Cd7S2Se2Te3 (R3m)

This crystal was derived from Hg7S2Se2Te3 (R3m; itself made from HgTe by substitution) by replacing Hg by Cd.

How was it computed?
The geometry is from PBEsol (our DFT code, 420 eV cutoff) under symmetry constraints. Single-point runs followed with the hybrid HSE06 (our DFT code).

Computing times, on virtual CPUs of a shared AMD EPYC server
Method | k-points | One run
PBEsol (our DFT code) | 6×6×6 | 2.3 min on 2 CPUs
r2SCAN (our DFT code) | 6×6×6 | 3.1 min on 2 CPUs
HSE06 (our DFT code) | 4×4×4 | 92 s on 8 CPUs
HISS+SOC (our DFT code) | 4×4×4 | 6.1 min on 16 CPUs
One run is the wall time to compute the 14-atom cell from scratch, at fixed geometry with those k-points, plus any analysis of its bands, orbitals and charges, which differs between methods.

Spin-orbit coupling is left out of the properties listed below, though the crystal holds Te. The formation energy's elemental references include the S8 molecule. For the thermal conductivity, force constants were fitted to randomly displaced supercells, with k-meshes of their own, for the phonons' Boltzmann equation with three-phonon, four-phonon and isotope scattering. The crystal is perfect, ordered and at its 0 K volume, and conduction and scattering by electrons are left out. With r2SCAN or PBEsol, half of about 90 measured crystals came within a fifth and nine in ten within a factor of 2, not counting the softest and most anharmonic, for which no value is given. Heat that tunnels between modes is added, by Wigner's formula. Where a gap was too narrow for Born charges, long-range dipole forces are left out, which in tests changed a value by up to about 10%. A random alloy can conduct several times less than an ordered one, and tens of times less if its masses differ widely. A learned potential lacks long-range dipole forces, and is typically 10 to 25% from DFT.

What does the calculation predict?
Band gap (eV): PBEsol gives 0.00, HSE06 gives 0.85
Formation energy (eV/atom): PBEsol gives −0.475
Volume per atom (Å³): PBEsol gives 29.58
Mean lattice thermal conductivity at 300 K (W/(m K)): PBEsol gives 3.18

It has no band gap in PBEsol. r2SCAN in our DFT code disagrees on the formation energy, giving −0.660 eV/atom. LMBJ in the program VASP has no result, as it failed a test of convergence.

What is known of its stability?
At 0 K, PBEsol finds no imaginary vibration at the zone centre.

Where are the atoms?
data_Cd7S2Se2Te3
_symmetry_space_group_name_H-M 'R3m'
_symmetry_Int_Tables_number 160
_cell_length_a 4.371
_cell_length_b 4.371
_cell_length_c 75.091
_cell_angle_alpha 90
_cell_angle_beta 90
_cell_angle_gamma 120
loop_
_atom_site_label
_atom_site_fract_x
_atom_site_fract_y
_atom_site_fract_z
S1 0 0 0.0338
S2 0 0 0.8931
Se1 0 0 0.1817
Se2 0 0 0.3225
Te1 0 0 0.7469
Te2 0 0 0.4654
Te3 0 0 0.6062
Cd1 0 0 0.0001
Cd2 0 0 0.7094
Cd3 0 0 0.4283
Cd4 0 0 0.1468
Cd5 0 0 0.8594
Cd6 0 0 0.5688
Cd7 0 0 0.2875